Relaxed structures: W3VS4Se4

In W3VS4Se4, every V atom was replaced by Nb or Ta. Each began in the structure of W3VS4Se4, and the atoms and the lattice relaxed within its symmetry.

W3NbS4Se4 (P-6m2), relaxed in PBE+D3(BJ) (VASP):
{"group": "P-6m2", "cell": {"a": 3.252, "c": 24.702}, "sites": [["Nb", "1f", "2/3", "1/3", 0.5], ["S", "2h", "1/3", "2/3", 0.0624], ["S", "2h", "1/3", "2/3", 0.436], ["Se", "2i", "2/3", "1/3", 0.1822], ["Se", "2i", "2/3", "1/3", 0.3196], ["W", "1e", "2/3", "1/3", 0], ["W", "2h", "1/3", "2/3", 0.2509]]}

W3TaS4Se4 (P-6m2), held on the lattice of W3VS4Se4, relaxed in PBE+D3(BJ) (VASP):
{"group": "P-6m2", "cell": {"a": 3.216, "c": 24.528}, "sites": [["S", "2h", "1/3", "2/3", 0.0632], ["S", "2h", "1/3", "2/3", 0.4351], ["Se", "2i", "2/3", "1/3", 0.1804], ["Se", "2i", "2/3", "1/3", 0.3197], ["Ta", "1f", "2/3", "1/3", 0.5], ["W", "1e", "2/3", "1/3", 0], ["W", "2h", "1/3", "2/3", 0.25]]}
